Relaxed structures: Mo3VS8

In Mo3VS8, one Mo atom in 6 (site 2 of 2) was replaced by Sc, Nb or W. All runs used one cell of 24 atoms, in which the atoms and the lattice relaxed.

Mo3VS8 (Imm2), relaxed in r2SCAN+D3(BJ)-ATM:
{"group": "Imm2", "cell": {"a": 3.173, "b": 24.503, "c": 5.504}, "sites": [["Mo", "2b", 0, 0.5, 0.6642], ["Mo", "4d", 0, 0.2499, 0.3341], ["S", "4d", 0, 0.0617, 0.339], ["S", "4d", 0, 0.1868, 0.6676], ["S", "4d", 0, 0.3134, 0.667], ["S", "4d", 0, 0.4392, 0.3254], ["V", "2a", 0, 0, 0.6686]]}

Sc substituting for Mo (site 2 of 2) in Mo3VS8 (Imm2), 1 in 6, spin-polarized, relaxed in PBE+D3(BJ):
24
Lattice="-6.3777 0 0 -3.1888 0 5.5238 1.5944 11.8722 2.7619" pbc="T T T"
V -4.722 0 0.867
V -1.656 0 0.867
S -3.189 1.532 1.735
S -6.378 1.455 1.817
Mo -3.189 5.937 1.845
Mo 0 5.939 1.846
Mo -6.377 0 3.743
Sc -3.189 0 3.675
S -6.378 4.385 3.684
S -3.189 4.385 3.685
S -6.377 7.485 3.689
S -3.19 7.485 3.689
S -1.594 10.34 4.496
Mo -4.784 5.934 4.608
Mo -1.594 5.935 4.607
S -4.783 10.417 4.579
S -7.917 1.568 4.67
S -4.838 1.568 4.67
S -7.972 7.487 6.447
S -4.784 7.488 6.446
S -7.973 4.387 6.451
S -4.782 4.387 6.451
S -6.322 10.305 7.431
S -3.244 10.304 7.432

Sc substituting for Mo (site 2 of 2) in Mo3VS8 (Imm2), 1 in 6, spin-polarized, relaxed in r2SCAN+D3(BJ)-ATM (doubtful):
24
Lattice="-6.4438 0 0 -3.2219 0 5.5734 1.611 12.2514 2.7867" pbc="T T T"
V -4.751 0 0.871
V -1.693 0 0.87
S -6.444 1.445 1.831
S -3.222 1.522 1.755
Mo -3.222 6.126 1.86
Mo 0 6.128 1.86
Sc -3.222 0 3.713
S -6.444 4.588 3.716
S -3.221 4.588 3.717
S -6.443 7.662 3.72
S -3.223 7.661 3.72
Mo -6.443 0 3.78
S -1.611 10.729 4.542
Mo -4.833 6.123 4.647
Mo -1.611 6.125 4.646
S -4.833 10.807 4.618
S -7.995 1.555 4.715
S -4.893 1.555 4.715
S -8.056 4.591 6.506
S -4.832 4.59 6.507
S -8.054 7.663 6.504
S -4.833 7.663 6.503
S -6.384 10.697 7.502
S -3.282 10.696 7.502

Nb substituting for Mo (site 2 of 2) in Mo3VS8 (Imm2), 1 in 6, spin-polarized, relaxed in PBE+D3(BJ):
24
Lattice="-6.3338 0 0 -3.1669 0 5.4842 1.5835 11.8695 2.7421" pbc="T T T"
V -4.725 0 0.9
V -1.609 0 0.9
S -6.334 1.48 1.785
S -3.167 1.525 1.763
Mo -3.167 5.937 1.834
Mo 0 5.936 1.834
Nb -3.167 0 3.644
Mo -6.334 0 3.666
S -6.334 4.376 3.659
S -3.167 4.377 3.66
S -6.334 7.491 3.664
S -3.167 7.491 3.664
S -1.583 10.344 4.505
S -4.75 10.39 4.527
S -7.896 1.546 4.615
S -4.771 1.547 4.615
Mo -4.751 5.933 4.576
Mo -1.583 5.933 4.576
S -7.917 4.379 6.406
S -4.75 4.379 6.406
S -7.917 7.493 6.402
S -4.75 7.494 6.402
S -6.313 10.323 7.357
S -3.188 10.323 7.357

Nb substituting for Mo (site 2 of 2) in Mo3VS8 (Imm2), 1 in 6, spin-polarized, relaxed in r2SCAN+D3(BJ)-ATM (doubtful):
24
Lattice="-6.3906 0 0 -3.1953 0 5.5395 1.5976 12.2962 2.7697" pbc="T T T"
V -4.79 0 0.919
V -1.601 0 0.918
S -6.391 1.489 1.816
S -3.195 1.515 1.785
Mo -3.195 6.149 1.852
Mo 0 6.149 1.852
Mo -6.39 0 3.682
Nb -3.196 0 3.684
S -6.391 4.603 3.697
S -3.195 4.603 3.697
S -6.39 7.691 3.7
S -3.195 7.691 3.7
Mo -4.793 6.147 4.622
Mo -1.597 6.147 4.622
S -4.793 10.807 4.586
S -1.598 10.781 4.555
S -7.96 1.536 4.653
S -4.821 1.536 4.653
S -7.988 4.605 6.469
S -4.793 4.605 6.469
S -7.988 7.694 6.467
S -4.793 7.693 6.467
S -6.362 10.761 7.423
S -3.224 10.76 7.423

W substituting for Mo (site 2 of 2) in Mo3VS8 (Imm2), 1 in 6, relaxed in PBE+D3(BJ):
24
Lattice="-6.2972 0 0 -3.1486 0 5.4585 1.5743 11.8806 2.7293" pbc="T T T"
V -4.725 0 0.919
V -1.573 0 0.919
S -6.297 1.502 1.776
S -3.149 1.504 1.78
Mo -3.148 5.942 1.823
Mo 0 5.942 1.823
Mo -6.297 0 3.627
W -3.149 0 3.629
S -6.297 4.375 3.639
S -3.149 4.375 3.639
S -6.297 7.502 3.644
S -3.149 7.502 3.644
S -4.723 10.378 4.506
S -1.574 10.376 4.509
S -7.873 1.527 4.583
S -4.721 1.527 4.583
Mo -4.723 5.938 4.552
Mo -1.574 5.938 4.552
S -7.871 4.379 6.373
S -4.723 4.379 6.373
S -7.871 7.505 6.369
S -4.723 7.505 6.369
S -6.299 10.354 7.312
S -3.147 10.354 7.312

W substituting for Mo (site 2 of 2) in Mo3VS8 (Imm2), 1 in 6, relaxed in r2SCAN+D3(BJ)-ATM:
24
Lattice="-6.346 0 0 -3.173 0 5.5026 1.5865 12.2767 2.7513" pbc="T T T"
V -4.754 0 0.939
V -1.593 0 0.939
S -6.346 1.49 1.792
S -3.173 1.501 1.798
Mo -3.173 6.14 1.836
Mo 0 6.14 1.836
W -3.173 0 3.645
Mo -6.346 0 3.653
S -6.346 4.585 3.669
S -3.173 4.586 3.669
S -6.346 7.689 3.672
S -3.173 7.689 3.672
S -4.76 10.787 4.543
S -1.587 10.775 4.549
S -7.939 1.51 4.618
S -4.753 1.51 4.618
Mo -4.759 6.137 4.588
Mo -1.586 6.137 4.588
S -7.932 4.588 6.423
S -4.759 4.588 6.423
S -7.932 7.691 6.42
S -4.759 7.691 6.42
S -6.353 10.767 7.369
S -3.167 10.767 7.369
